Computed properties of InGa2Sn3 (I-4m2)

This crystal was modelled from GaSn (I-4m2; itself made from Sn by substitution) by replacing 33.3% of the Ga by In in an ordered pattern.

How was it computed?
The geometry is from PBE (our DFT code, 420 eV cutoff) under symmetry constraints. Values from the machine-learned potential PET-OMAD-S, r2SCAN (our DFT code) and LDA (VASP) follow a separate relaxation.

Computing times, on virtual CPUs of a shared Intel Xeon (Granite Rapids) server
Method | k-points | One run
PBE (our DFT code) | 8×8×8 | 92 s on 1 CPU
LDA (VASP) | 8×8×8 | not given
r2SCAN (our DFT code) | 8×8×8 | 1.8 min on 1 CPU
PET-OMAD-S | n/a | under 1 s on 1 CPU
One run is the wall time to compute the 6-atom cell from scratch, at fixed geometry with those k-points, plus any analysis of its bands, orbitals and charges, which differs between methods.

The density of states is a broadened average over interpolated bands, and can be 20% or more from the value at the Fermi level itself. PBE: This metal's shear constants change too much with the k-mesh or smearing to give.

What does the calculation predict?
Property | PBE | PET-OMAD-S | r2SCAN | LDA
Formation energy (eV/atom) | 0.083 | 0.048 | 0.149 | 0.056
Volume per atom (Å³) | 25.51 | 23.91 | 24.57 | 23.34
Density of states within 0.4 eV of E_F (states/eV per atom) | 0.57 | n/a | 0.52 | 0.52

It has no band gap in PBE, and the states at the Fermi level are mainly Sn p and Ga p.

What is known of its stability?
At 0 K, PBE finds it unstable against strain, though local-orbital LDA in the program CP2K finds no imaginary vibration at the zone centre. In PBE it is unstable against its elements.

Where are the atoms?
The crystal is tetragonal (I-4m2). Its primitive cell in fractional coordinates:
a, b, c = 5.684, 5.684, 6.213 Å; α, β, γ = 62.78°, 117.22°, 90°
In 0 0 0
Ga 0.3428 0.6572 0.6856
Ga 0.6572 0.3428 0.3144
Sn 0.9103 0.5897 0.8206
Sn 0.25 0.25 0.5
Sn 0.5897 0.9103 0.1794